Relaxed structures: Bi4Ge3O12

In Bi4Ge3O12, one Bi atom in 8 was replaced by Se or Ru. All runs used one cell of 38 atoms, in which the atoms and the lattice relaxed.

Se substituting for Bi in Bi4Ge3O12 (I-43d), 1 in 8, relaxed in r2SCAN:
{"group": "R3", "cell": {"a": 14.878, "c": 9.213}, "sites": [["Bi", "3a", 0, 0, 0.1784], ["Bi", "9b", 0.0508, 0.2787, 0.7686], ["Bi", "9b", 0.0517, 0.7748, 0.2697], ["Ge", "9b", 0.1681, 0.7102, 0.5823], ["Ge", "9b", 0.1691, 0.4597, 0.0866], ["O", "9b", 0.0014, 0.7144, 0.836], ["O", "9b", 0.0308, 0.9172, 0.8285], ["O", "9b", 0.0368, 0.13, 0.3216], ["O", "9b", 0.0477, 0.3674, 0.0142], ["O", "9b", 0.1553, 0.3965, 0.5607], ["O", "9b", 0.1559, 0.7526, 0.0619], ["O", "9b", 0.1723, 0.4836, 0.2721], ["O", "9b", 0.1728, 0.6823, 0.7659], ["Se", "3a", 0, 0, 0.7174]]}

Se substituting for Bi in Bi4Ge3O12 (I-43d), 1 in 8, relaxed in PBEsol:
{"group": "R3", "cell": {"a": 14.824, "c": 9.164}, "sites": [["Bi", "3a", 0, 0, 0.6757], ["Bi", "9b", 0.0521, 0.2792, 0.2709], ["Bi", "9b", 0.0539, 0.7761, 0.7707], ["Ge", "9b", 0.1669, 0.7102, 0.0817], ["Ge", "9b", 0.1695, 0.4603, 0.5881], ["O", "9b", 0.0037, 0.7153, 0.3307], ["O", "9b", 0.0317, 0.9174, 0.3254], ["O", "9b", 0.0393, 0.1311, 0.8227], ["O", "9b", 0.0474, 0.3673, 0.5126], ["O", "9b", 0.1537, 0.3925, 0.0619], ["O", "9b", 0.1548, 0.7534, 0.5631], ["O", "9b", 0.1737, 0.1588, 0.5995], ["O", "9b", 0.1766, 0.4867, 0.7758], ["Se", "3a", 0, 0, 0.2155]]}

Ru substituting for Bi in Bi4Ge3O12 (I-43d), 1 in 8, spin-polarized, relaxed in r2SCAN:
{"group": "R3", "cell": {"a": 14.662, "c": 9.13}, "sites": [["Bi", "3a", 0, 0, 0.1615], ["Bi", "9b", 0.0519, 0.2724, 0.7748], ["Bi", "9b", 0.055, 0.7778, 0.2736], ["Ge", "9b", 0.1665, 0.7083, 0.5814], ["Ge", "9b", 0.1721, 0.4658, 0.0875], ["O", "9b", 0.0349, 0.9132, 0.826], ["O", "9b", 0.0388, 0.1284, 0.3145], ["O", "9b", 0.043, 0.6668, 0.5044], ["O", "9b", 0.0463, 0.3721, 0.0211], ["O", "9b", 0.1549, 0.3942, 0.5598], ["O", "9b", 0.1571, 0.7547, 0.0627], ["O", "9b", 0.1591, 0.0159, 0.6062], ["O", "9b", 0.1732, 0.6842, 0.7675], ["Ru", "3a", 0, 0, 0.7002]]}

Ru substituting for Bi in Bi4Ge3O12 (I-43d), 1 in 8, spin-polarized, relaxed in PBEsol:
{"group": "R3", "cell": {"a": 14.593, "c": 9.079}, "sites": [["Bi", "3a", 0, 0, 0.157], ["Bi", "9b", 0.0535, 0.2736, 0.7766], ["Bi", "9b", 0.0551, 0.61, 0.9408], ["Ge", "9b", 0.1664, 0.709, 0.5807], ["Ge", "9b", 0.173, 0.4667, 0.0886], ["O", "9b", 0.0033, 0.7121, 0.8322], ["O", "9b", 0.036, 0.9156, 0.8285], ["O", "9b", 0.0411, 0.1293, 0.3143], ["O", "9b", 0.0466, 0.3712, 0.0181], ["O", "9b", 0.1526, 0.3886, 0.5582], ["O", "9b", 0.1556, 0.7554, 0.0648], ["O", "9b", 0.1565, 0.0172, 0.609], ["O", "9b", 0.1759, 0.6871, 0.7691], ["Ru", "3a", 0, 0, 0.7006]]}
